Relaxed structures: KCuCl2

Films of KCuCl2 were cut with (10-10) or (11-20) faces. Each has the bulk's composition, and bare surfaces. Indices refer to the conventional cell of the ordered crystal (R-3m). The in-plane lattice was held at the bulk's, and all atoms relaxed.

KCuCl2 (R-3m), relaxed in PBEsol:
{"group": "R-3m", "cell": {"a": 4.838, "c": 20.882}, "sites": [["Cl", "6c", 0, 0, 0.4006], ["Cu", "3b", 0, 0, 0.5], ["K", "3a", 0, 0, 0]]}

The (10-10) surface of KCuCl2 (R-3m), 9.8 Å film, relaxed in PBEsol:
28
Lattice="4.8377 0 0 0 20.8815 0 0 0 21.379" pbc="T T F"
Cl 2.419 14.052 6.598
Cu 2.419 16.137 6.59
Cl 2.419 18.199 6.556
K 2.419 6.765 6.768
Cl 0 1.432 7.523
Cu 0 3.472 7.76
Cl 0 5.563 7.884
K 0 13.992 8.449
K 2.419 20.435 8.508
Cl 2.419 8.35 9.278
Cu 2.419 10.399 9.698
Cl 2.419 12.424 10.075
Cl 0 19.429 10.232
K 0 6.961 10.689
Cu 0 17.401 10.689
Cl 0 15.374 11.147
Cl 2.419 1.497 11.304
Cu 2.419 3.522 11.681
Cl 2.419 5.571 12.101
K 2.419 14.367 12.871
K 0 20.81 12.93
Cl 0 8.358 13.495
Cu 0 10.449 13.619
Cl 0 12.489 13.856
K 2.419 7.156 14.611
Cl 2.419 16.603 14.823
Cu 2.419 18.666 14.789
Cl 2.419 20.75 14.781

The (11-20) surface of KCuCl2 (R-3m), 9.7 Å film, relaxed in PBEsol:
16
Lattice="7.5 -0.0001 0 -3.1203 7.7765 0 0 0 20.2564" pbc="T T F"
Cu 3.75 0 6.502
Cl 5.613 0.911 6.452
Cl -1.234 6.865 6.452
K -1.56 3.888 6.788
K 0 0 8.722
Cl 0.275 3.093 9.085
Cu 2.19 3.888 9.094
Cl 4.104 4.684 9.085
Cu 3.75 0 11.163
Cl 5.665 0.795 11.172
Cl -1.285 6.981 11.172
K -1.56 3.888 11.534
K 0 0 13.468
Cl 0.327 2.977 13.804
Cu 2.19 3.888 13.754
Cl 4.053 4.799 13.804

The (11-20) surface of KCuCl2 (R-3m), 9.7 Å film, relaxed in r2SCAN:
16
Lattice="7.6745 0.1097 0 -3.079 7.6735 0 0 0 20.2564" pbc="T T F"
Cl 5.726 0.947 6.539
Cl -1.13 6.837 6.539
Cu 3.837 0.055 6.614
K -1.54 3.837 6.748
K 0 0 8.791
Cl 0.36 3.107 9.056
Cu 2.298 3.892 9.087
Cl 4.235 4.676 9.056
Cu 3.837 0.055 11.17
Cl 5.775 0.84 11.2
Cl -1.179 6.944 11.2
K -1.54 3.837 11.465
K 0 0 13.509
Cu 2.298 3.892 13.642
Cl 0.409 3 13.717
Cl 4.186 4.783 13.717
